Relaxed structures: PbSbO2I

In PbSbO2I, every Pb atom was replaced by Ge or Sn. Each began in the structure of PbSbO2I, and the atoms and the lattice relaxed within its symmetry.

PbSbO2I (I4mm), relaxed in HSE06 (VASP):
{"group": "I4mm", "cell": {"a": 3.92, "c": 13.992}, "sites": [["I", "2a", 0, 0, 0.3509], ["O", "4b", 0, 0.5, 0.1071], ["Pb", "2a", 0, 0, 0.0009], ["Sb", "2a", 0, 0, 0.673]]}

PbSbO2I (I4mm), relaxed in PBEsol (VASP):
{"group": "I4mm", "cell": {"a": 3.922, "c": 13.496}, "sites": [["I", "2a", 0, 0, 0.3461], ["O", "4b", 0, 0.5, 0.1074], ["Pb", "2a", 0, 0, 0.0002], ["Sb", "2a", 0, 0, 0.6778]]}

PbSbO2I (I4mm), relaxed in r2SCAN (VASP):
{"group": "I4mm", "cell": {"a": 3.936, "c": 13.969}, "sites": [["I", "2a", 0, 0, 0.3511], ["O", "4b", 0, 0.5, 0.1071], ["Pb", "2a", 0, 0, 0.0007], ["Sb", "2a", 0, 0, 0.673]]}

PbSbO2I (I4mm), relaxed in revTPSS (VASP):
{"group": "I4mm", "cell": {"a": 3.943, "c": 13.535}, "sites": [["I", "2a", 0, 0, 0.3477], ["O", "4b", 0, 0.5, 0.1071], ["Pb", "2a", 0, 0, 0.0004], ["Sb", "2a", 0, 0, 0.6765]]}

GeSbO2I (I4mm), unstable to distortion according to a learned potential, relaxed in PBEsol (VASP):
{"group": "I4mm", "cell": {"a": 3.81, "c": 12.746}, "sites": [["Ge", "2a", 0, 0, 0.0143], ["I", "2a", 0, 0, 0.3437], ["O", "4b", 0, 0.5, 0.0983], ["Sb", "2a", 0, 0, 0.6843]]}

GeSbO2I (I4mm), unstable to distortion according to a learned potential, relaxed in r2SCAN (VASP):
{"group": "I4mm", "cell": {"a": 3.82, "c": 13.261}, "sites": [["Ge", "2a", 0, 0, 0.0196], ["I", "2a", 0, 0, 0.3386], ["O", "4b", 0, 0.5, 0.0992], ["Sb", "2a", 0, 0, 0.6822]]}

GeSbO2I (I4mm), unstable to distortion according to a learned potential, relaxed in revTPSS (VASP):
{"group": "I4mm", "cell": {"a": 3.837, "c": 12.756}, "sites": [["Ge", "2a", 0, 0, 0.0136], ["I", "2a", 0, 0, 0.345], ["O", "4b", 0, 0.5, 0.0985], ["Sb", "2a", 0, 0, 0.6832]]}

SnSbO2I (I4mm), relaxed in PBEsol (VASP):
{"group": "I4mm", "cell": {"a": 3.875, "c": 13.409}, "sites": [["I", "2a", 0, 0, 0.3345], ["O", "4b", 0, 0.5, 0.1046], ["Sb", "2a", 0, 0, 0.6846], ["Sn", "2a", 0, 0, 0.0106]]}

SnSbO2I (I4mm), relaxed in r2SCAN (VASP):
{"group": "I4mm", "cell": {"a": 3.883, "c": 13.994}, "sites": [["I", "2a", 0, 0, 0.3292], ["O", "4b", 0, 0.5, 0.1053], ["Sb", "2a", 0, 0, 0.6827], ["Sn", "2a", 0, 0, 0.0164]]}

SnSbO2I (I4mm), relaxed in revTPSS (VASP):
{"group": "I4mm", "cell": {"a": 3.894, "c": 13.465}, "sites": [["I", "2a", 0, 0, 0.3345], ["O", "4b", 0, 0.5, 0.1046], ["Sb", "2a", 0, 0, 0.684], ["Sn", "2a", 0, 0, 0.0113]]}
